Relaxed structures: Ni3Al4

Films of Ni3Al4 with (001) faces were cut to different thicknesses. Each has the bulk's composition, and bare surfaces. Indices refer to the conventional cell of the ordered crystal (C2/m). On the tetragonal axes of the simpler crystal in which Al and Ni aren't told apart, (001) is of the type {310}. The in-plane lattice was held at the bulk's, and all atoms relaxed.

Ni3Al4 (C2/m), relaxed in PBEsol:
{"group": "C2/m", "cell": {"a": 8.649, "b": 3.272, "c": 6.134, "beta": 95.05}, "sites": [["Al", "4i", 0.0708, 0, 0.6973], ["Al", "4i", 0.2016, 0, 0.1529], ["Ni", "2b", 0, 0.5, 0], ["Ni", "4i", 0.1424, 0.5, 0.4223]]}

The (001) surface of Ni3Al4 (C2/m), 6.2 Å film, relaxed in PBEsol:
7
Lattice="4.6234 -0.0412 0 -1.1309 3.071 0 0 0 18.235" pbc="T T F"
Ni 0.895 2.073 6.659
Al 3.241 2.937 7.033
Al 2.026 0.746 8.202
Ni -0.075 1.716 9.117
Al 2.447 2.645 10.033
Al 1.232 0.454 11.202
Ni 3.577 1.317 11.576

The (001) surface of Ni3Al4 (C2/m), 12.4 Å film, relaxed in PBEsol:
14
Lattice="4.6234 -0.0412 0 -1.1309 3.071 0 0 0 24.4371" pbc="T T F"
Ni 0.863 2.062 6.733
Al 3.219 2.929 7.038
Al 2.031 0.748 8.239
Ni -0.097 1.708 9.219
Al 2.42 2.635 10.102
Al 1.201 0.442 11.005
Ni 3.599 1.325 11.778
Ni 1.364 2.246 12.659
Al 0.269 0.099 13.432
Al 2.542 0.936 14.335
Ni 0.436 1.904 15.218
Al 2.932 2.823 16.198
Al 1.743 0.642 17.4
Ni -0.524 1.551 17.704

The (001) surface of Ni3Al4 (C2/m), 18.6 Å film, relaxed in PBEsol:
21
Lattice="4.6234 -0.0412 0 -1.1309 3.071 0 0 0 30.6392" pbc="T T F"
Ni 0.86 2.06 6.769
Al 3.209 2.925 7.082
Al 2.022 0.745 8.279
Ni -0.098 1.708 9.264
Al 2.416 2.634 10.132
Al 1.2 0.442 11.052
Ni 3.587 1.321 11.814
Ni 1.353 2.242 12.74
Al 0.256 0.094 13.469
Al 2.542 0.936 14.38
Ni 0.415 1.896 15.32
Al 2.911 2.816 16.259
Al 1.704 0.627 17.171
Ni -0.524 1.551 17.899
Ni 1.865 2.431 18.825
Al 0.76 0.28 19.587
Al 3.036 1.118 20.507
Ni 0.927 2.085 21.375
Al 3.431 3.007 22.36
Al 2.244 0.826 23.557
Ni -0.031 1.732 23.87
